Relaxed structures: PtSi

The amount of Ag in PtSi was varied, by putting it in place of one Pt atom in cells of 32, 16 and 8 atoms. In each cell the atoms and the lattice relaxed.

Ag substituting for Pt in PtSi (Pnma), 6.25% Ag, relaxed in PBEsol:
32
Lattice="-5.5937 0 -5.9339 5.6104 0 -5.9498 -5.6021 -7.2045 0.008" pbc="T T T"
Si -1.792 -2.699 -11.382
Pt 0.022 -0.914 -10.764
Pt -2.772 -4.517 -10.073
Si -4.645 -6.304 -9.458
Si -6.578 -4.508 -8.404
Si -0.943 -4.458 -8.432
Si -0.976 -0.895 -8.412
Ag -2.772 -6.304 -7.838
Pt -2.804 -2.77 -7.759
Pt -8.409 -6.304 -7.74
Pt -5.561 -6.304 -7.095
Pt -5.608 -2.719 -7.069
Pt -0.006 -2.685 -7.077
Si -3.79 -0.921 -6.45
Si -3.812 -4.498 -6.379
Si 1.79 -0.905 -6.387
Si -7.394 -6.304 -5.45
Si -1.79 -6.304 -5.4
Si -1.8 -2.705 -5.44
Pt -5.594 -4.506 -4.782
Pt 0.014 -4.489 -4.822
Pt 0.008 -0.897 -4.79
Pt -2.784 -4.482 -4.066
Pt -2.781 -0.887 -4.132
Pt 2.818 -0.921 -4.074
Si -4.593 -2.689 -3.459
Si 1.009 -2.714 -3.467
Si -4.604 -6.304 -3.441
Si -0.951 -0.946 -2.49
Pt -2.812 -2.634 -1.817
Pt -5.658 -6.304 -1.153
Si -3.798 -4.482 -0.508

Ag substituting for Pt in PtSi (Pnma), 12.5% Ag, relaxed in PBEsol:
16
Lattice="-5.6176 -3.6089 0.0153 5.6176 -3.6089 -0.0153 -0.016 -3.6089 5.9539" pbc="T T T"
Si -1.813 -6.316 0.532
Si -1.798 -2.707 0.504
Pt -0.013 -4.492 1.136
Pt -0.013 -0.922 1.136
Pt 2.816 -4.511 1.84
Pt -2.802 -4.511 1.856
Si 0.965 -6.316 2.418
Si 0.989 -2.707 2.501
Si -0.962 -8.066 3.461
Si -0.962 -4.565 3.461
Ag 2.823 -6.316 4.059
Pt -2.84 -6.316 4.156
Pt -0.087 -9.925 4.8
Pt 0.045 -6.316 4.793
Si 1.762 -8.156 5.489
Si 1.762 -4.476 5.489

Ag substituting for Pt in PtSi (Pnma), 25% Ag, relaxed in PBEsol:
8
Lattice="0 -3.6078 0 -5.6473 0 0.0356 0.037 0 -6.0172" pbc="T T T"
Si -1.775 -2.706 -5.469
Pt -0.008 -0.902 -4.877
Pt -2.784 -0.902 -4.111
Si -4.633 -2.706 -3.519
Si -0.893 -0.902 -2.55
Ag -2.793 -2.706 -1.849
Pt -0.015 -2.706 -1.191
Si -3.892 -0.902 -0.397
